Relaxed structures: PtNiGe

A uniaxial stress strained PtNiGe along [001]. Positive strain is tensile. Indices refer to the conventional cell of the ordered crystal (Pm). On the hexagonal axes of the simpler crystal in which Ni and Pt aren't told apart, [001] is of the type <11-20>. The atoms and the rest of the lattice relaxed, so that the only stress is the imposed one.

PtNiGe (Pm), -2% uniaxial strain along [001], relaxed in PBEsol (VASP):
{"group": "Pm", "cell": {"a": 6.197, "b": 3.55, "c": 6.254, "beta": 117.6}, "sites": [["Ge", "1a", 0.3104, 0, 0.6601], ["Ge", "1a", 0.6675, 0, 0.3243], ["Ge", "1b", 0.011, 0.5, 0.9993], ["Ni", "1a", 0.0019, 0, 0.2585], ["Ni", "1a", 0.2619, 0, 0.0021], ["Ni", "1b", 0.0203, 0.5, 0.6121], ["Pt", "1a", 0.7414, 0, 0.7349], ["Pt", "1b", 0.3798, 0.5, 0.392], ["Pt", "1b", 0.6059, 0.5, 0.0166]]}

PtNiGe (Pm), -1% uniaxial strain along [001], relaxed in PBEsol (VASP):
{"group": "Pm", "cell": {"a": 6.223, "b": 3.515, "c": 6.317, "beta": 117.96}, "sites": [["Ge", "1a", 0.3107, 0, 0.6608], ["Ge", "1a", 0.668, 0, 0.3251], ["Ge", "1b", 0.0107, 0.5, 0.9995], ["Ni", "1a", 0.0015, 0, 0.2601], ["Ni", "1a", 0.263, 0, 0.0011], ["Ni", "1b", 0.0198, 0.5, 0.6138], ["Pt", "1a", 0.74, 0, 0.7327], ["Pt", "1b", 0.3786, 0.5, 0.3906], ["Pt", "1b", 0.6077, 0.5, 0.0164]]}

PtNiGe (Pm), +1% uniaxial strain along [001], relaxed in PBEsol (VASP):
{"group": "Pm", "cell": {"a": 6.278, "b": 3.447, "c": 6.445, "beta": 118.67}, "sites": [["Ge", "1a", 0.312, 0, 0.6625], ["Ge", "1a", 0.6685, 0, 0.3261], ["Ge", "1b", 0.0099, 0.5, 0], ["Ni", "1a", 0.0012, 0, 0.2652], ["Ni", "1a", 0.265, 0, 0.9989], ["Ni", "1b", 0.0186, 0.5, 0.617], ["Pt", "1a", 0.7372, 0, 0.7281], ["Pt", "1b", 0.3765, 0.5, 0.3867], ["Pt", "1b", 0.6111, 0.5, 0.0156]]}

PtNiGe (Pm), +2% uniaxial strain along [001], relaxed in PBEsol (VASP):
{"group": "Pm", "cell": {"a": 6.308, "b": 3.411, "c": 6.508, "beta": 118.98}, "sites": [["Ge", "1a", 0.3506, 0, 0.6635], ["Ge", "1a", 0.658, 0, 0.3265], ["Ge", "1b", 0.9908, 0.5, 0.0003], ["Ni", "1a", 0.2675, 0, 0.2688], ["Ni", "1a", 0.7316, 0, 0.9978], ["Ni", "1b", 0.6004, 0.5, 0.6182], ["Pt", "1a", 0.9902, 0, 0.7257], ["Pt", "1b", 0.0088, 0.5, 0.3842], ["Pt", "1b", 0.4021, 0.5, 0.0152]]}

PtNiGe (Pm), +2% uniaxial strain along [001], other dimensions held, relaxed in PBEsol (VASP):
{"group": "Pm", "cell": {"a": 6.282, "b": 3.478, "c": 6.509, "beta": 118.79}, "sites": [["Ge", "1a", 0.3124, 0, 0.6626], ["Ge", "1a", 0.6671, 0, 0.3257], ["Ge", "1b", 0.009, 0.5, 0.9993], ["Ni", "1a", 0.001, 0, 0.265], ["Ni", "1a", 0.2644, 0, 0.9979], ["Ni", "1b", 0.0213, 0.5, 0.6193], ["Pt", "1a", 0.7371, 0, 0.7267], ["Pt", "1b", 0.375, 0.5, 0.3863], ["Pt", "1b", 0.6127, 0.5, 0.0172]]}
